Relaxed structures: Co2Pd3Fe

A uniaxial stress strained Co2Pd3Fe along [001]. Positive strain is tensile. Indices refer to the conventional cell of the ordered crystal (Pmm2). The atoms and the rest of the lattice relaxed, so that the only stress is the imposed one.

Co2Pd3Fe (Pmm2), spin-polarized, relaxed in AM05 (VASP):
{"group": "Pmm2", "cell": {"a": 2.644, "b": 3.594, "c": 8.078}, "sites": [["Co", "1a", 0, 0, 0.6515], ["Co", "1d", 0.5, 0.5, 0.5087], ["Fe", "1d", 0.5, 0.5, 0.1731], ["Pd", "1a", 0, 0, 0.0068], ["Pd", "1a", 0, 0, 0.3418], ["Pd", "1d", 0.5, 0.5, 0.818]]}

Co2Pd3Fe (Pmm2), -0.5% uniaxial strain along [001], spin-polarized, relaxed in PBEsol (Quantum ESPRESSO) (doubtful):
{"group": "Pmm2", "cell": {"a": 2.658, "b": 3.604, "c": 8.086}, "sites": [["Co", "1a", 0, 0, 0.6514], ["Co", "1d", 0.5, 0.5, 0.5089], ["Fe", "1d", 0.5, 0.5, 0.173], ["Pd", "1a", 0, 0, 0.0069], ["Pd", "1a", 0, 0, 0.3418], ["Pd", "1d", 0.5, 0.5, 0.8179]]}

Co2Pd3Fe (Pmm2), -0.5% uniaxial strain along [001], spin-polarized, relaxed in AM05 (VASP):
{"group": "Pmm2", "cell": {"a": 2.643, "b": 3.606, "c": 8.047}, "sites": [["Co", "1a", 0, 0, 0.6521], ["Co", "1d", 0.5, 0.5, 0.5083], ["Fe", "1d", 0.5, 0.5, 0.173], ["Pd", "1a", 0, 0, 0.0065], ["Pd", "1a", 0, 0, 0.3418], ["Pd", "1d", 0.5, 0.5, 0.8183]]}

Co2Pd3Fe (Pmm2), -1% uniaxial strain along [001], spin-polarized, relaxed in PBEsol (Quantum ESPRESSO) (doubtful):
{"group": "Pmm2", "cell": {"a": 2.656, "b": 3.619, "c": 8.045}, "sites": [["Co", "1a", 0, 0, 0.6523], ["Co", "1d", 0.5, 0.5, 0.5083], ["Fe", "1d", 0.5, 0.5, 0.1729], ["Pd", "1a", 0, 0, 0.0064], ["Pd", "1a", 0, 0, 0.3418], ["Pd", "1d", 0.5, 0.5, 0.8182]]}

Co2Pd3Fe (Pmm2), -1% uniaxial strain along [001], spin-polarized, relaxed in AM05 (VASP):
{"group": "Pmm2", "cell": {"a": 2.642, "b": 3.621, "c": 8.006}, "sites": [["Co", "1a", 0, 0, 0.6529], ["Co", "1d", 0.5, 0.5, 0.5076], ["Fe", "1d", 0.5, 0.5, 0.173], ["Pd", "1a", 0, 0, 0.0061], ["Pd", "1a", 0, 0, 0.3418], ["Pd", "1d", 0.5, 0.5, 0.8186]]}

Co2Pd3Fe (Pmm2), -1.5% uniaxial strain along [001], spin-polarized, relaxed in PBEsol (Quantum ESPRESSO):
{"group": "Pmm2", "cell": {"a": 2.655, "b": 3.634, "c": 8.005}, "sites": [["Co", "1a", 0, 0, 0.6531], ["Co", "1d", 0.5, 0.5, 0.5075], ["Fe", "1d", 0.5, 0.5, 0.1729], ["Pd", "1a", 0, 0, 0.006], ["Pd", "1a", 0, 0, 0.3419], ["Pd", "1d", 0.5, 0.5, 0.8185]]}

Co2Pd3Fe (Pmm2), -1.5% uniaxial strain along [001], spin-polarized, relaxed in AM05 (VASP):
{"group": "Pmm2", "cell": {"a": 2.641, "b": 3.636, "c": 7.966}, "sites": [["Co", "1a", 0, 0, 0.6537], ["Co", "1d", 0.5, 0.5, 0.507], ["Fe", "1d", 0.5, 0.5, 0.1729], ["Pd", "1a", 0, 0, 0.0056], ["Pd", "1a", 0, 0, 0.3419], ["Pd", "1d", 0.5, 0.5, 0.8189]]}

Co2Pd3Fe (Pmm2), -1.5% uniaxial strain along [001], other dimensions held, spin-polarized, relaxed in PBEsol (Quantum ESPRESSO):
{"group": "Pmm2", "cell": {"a": 2.658, "b": 3.589, "c": 8.005}, "sites": [["Co", "1a", 0, 0, 0.6524], ["Co", "1d", 0.5, 0.5, 0.5081], ["Fe", "1d", 0.5, 0.5, 0.1729], ["Pd", "1a", 0, 0, 0.0064], ["Pd", "1a", 0, 0, 0.3418], ["Pd", "1d", 0.5, 0.5, 0.8183]]}

Co2Pd3Fe (Pmm2), -1.5% uniaxial strain along [001], other dimensions held, spin-polarized, relaxed in AM05 (VASP):
{"group": "Pmm2", "cell": {"a": 2.645, "b": 3.59, "c": 7.966}, "sites": [["Co", "1a", 0, 0, 0.653], ["Co", "1d", 0.5, 0.5, 0.5076], ["Fe", "1d", 0.5, 0.5, 0.173], ["Pd", "1a", 0, 0, 0.006], ["Pd", "1a", 0, 0, 0.3418], ["Pd", "1d", 0.5, 0.5, 0.8187]]}
